Orthorhombic Mg2La2BiSbO from first principles

This crystal was built from Mg2La2Sb2N (I4/mmm) by replacing N by O, then replacing 50% of the Sb by Bi in an ordered pattern.

The geometry is from r2SCAN (our DFT code, 500 eV cutoff) under symmetry constraints. Values from the hybrid HSE06 (our DFT code), PBEsol (our DFT code) and the machine-learned potential MACE-MPA-0 follow a separate relaxation.

Computing times, on virtual CPUs of a shared AMD EPYC server
Method | k-points | One run
r2SCAN (our DFT code) | 5×5×5 | 2.2 min on 1 CPU
r2SCAN (VASP) | 5×5×5 | not given
PBEsol (our DFT code) | 5×5×5 | 74 s on 1 CPU
TM (VASP) | 5×5×5 | not given
r2SCAN (our DFT code, second run) | 5×5×5 | 1.8 min on 1 CPU
HSE06 (our DFT code) | 5×5×5 | 2.7 min on 8 CPUs
MACE-MPA-0 | n/a | under 1 s on 1 CPU
One run is the wall time to compute the 14-atom cell from scratch, at fixed geometry with those k-points, plus any analysis of its bands, orbitals and charges, which differs between methods.

HSE06 tends to make a metal's bands too wide and its moments too large, so a GGA is often nearer to measurement. The density of states is a broadened average over interpolated bands, and can be 20% or more from the value at the Fermi level itself.

Property | Method and value
Formation energy (eV/atom) | r2SCAN gives −1.445, HSE06 gives −1.413, PBEsol gives −1.329, MACE-MPA-0 gives −1.343
Volume per atom (Å³) | r2SCAN gives 23.98, HSE06 gives 23.74, PBEsol gives 23.38, MACE-MPA-0 gives 24.36
Bulk modulus (GPa) | MACE-MPA-0 gives 57
Density of states within 0.4 eV of E_F (states/eV per atom) | r2SCAN gives 0.44, HSE06 gives 0.37, PBEsol gives 0.46

It has no band gap in r2SCAN, and the states at the Fermi level are mainly La d. It has none in HSE06 either.

At 0 K, MACE-MPA-0 finds no imaginary vibration in a supercell of 56 atoms.

{"space_group": "Cmcm (No. 63)", "abc_angstrom": [6.413, 16.325, 6.414], "angles": [90, 90, 90], "sites": [["O", "4c", 0, 0.2498, 0.75], ["Mg", "8d", 0.25, 0.25, 0], ["Bi", "4c", 0, 0.1213, 0.25], ["Sb", "4c", 0, 0.3778, 0.25], ["La", "4c", 0, 0.087, 0.75], ["La", "4c", 0, 0.5846, 0.25]]}